Cd2LaRh (Cmcm)

Cd2LaRh was built from Mg2LaRh (Cmcm) by replacing Mg by Cd.

We optimised the atoms and lattice with plane-wave PBEsol in Quantum ESPRESSO, keeping the symmetry. We then ran the hybrid HSE06 (VASP) on the result. For comparison we relaxed it with the machine-learned potential PET-MAD-S 1.6 and r2SCAN (GPAW).

Computing times, on virtual CPUs of a shared Intel Xeon server
Method | k-points | One run
PBEsol (Quantum ESPRESSO) | 10×10×4 | 9.8 min on 16 CPUs
OFR2 (VASP) | 10×10×4 | not given
r2SCAN (GPAW) | 10×10×4 | not given
HSE06 (VASP) | 8×8×4 | not given
PET-MAD-S 1.6 | n/a | under 1 s on 1 CPU
PBEsol+DMFT (w2dynamics) | 10×10×4 | not given
One run is the wall time to compute the 8-atom cell from scratch, at fixed geometry with those k-points, plus any analysis of its bands, orbitals and charges, which differs between methods. HSE06 (VASP) takes its exact exchange from every second k-point along each axis. DMFT's k-points and times are for primitive cells, which can have fewer atoms, and one run covers its bands and all the iterations of its loop.

HSE06 tends to make a metal's bands too wide and its moments too large, so a GGA is often nearer to measurement. The density of states is a broadened average over interpolated bands, and can be 20% or more from the value at the Fermi level itself.

The crystal is orthorhombic (Cmcm). Its primitive cell in extended XYZ format, in Å:
8
Lattice="2.0633 -4.8693 0 2.0633 4.8693 0 0 0 8.7049" pbc="T T T"
Cd 2.063 -1.44 0.355
Cd 2.063 1.44 8.35
Cd 2.063 1.44 4.708
Cd 2.063 -1.44 3.997
Rh 2.063 2.827 2.176
Rh 2.063 -2.827 6.529
La 2.063 -4.28 2.176
La 2.063 4.28 6.529

At 0 K, PET-MAD-S 1.6 finds no imaginary vibration in a supercell of 64 atoms.

Property | Method and value
Formation energy (eV/atom) | PBEsol gives −0.500, PET-MAD-S 1.6 gives −0.555, r2SCAN gives −0.574
Volume per atom (Å³) | PBEsol gives 21.86, PET-MAD-S 1.6 gives 22.52, r2SCAN gives 22.68
Bulk modulus (GPa) | PET-MAD-S 1.6 gives 65
Density of states at E_F (states/eV per atom) | PBEsol gives 0.55, HSE06 gives 0.41, r2SCAN gives 0.54

It has no band gap in PBEsol. It has none in HSE06 either. Dynamical mean-field theory (PBEsol+DMFT in w2dynamics; U = 4.5 eV and J = 0.67 eV on Rh d; no 4f states) describes the paramagnet at 600 K. Such results depend on U and J. The paramagnet is a Fermi liquid. It has a mass enhancement of 1.0 and no large unscreened d moment.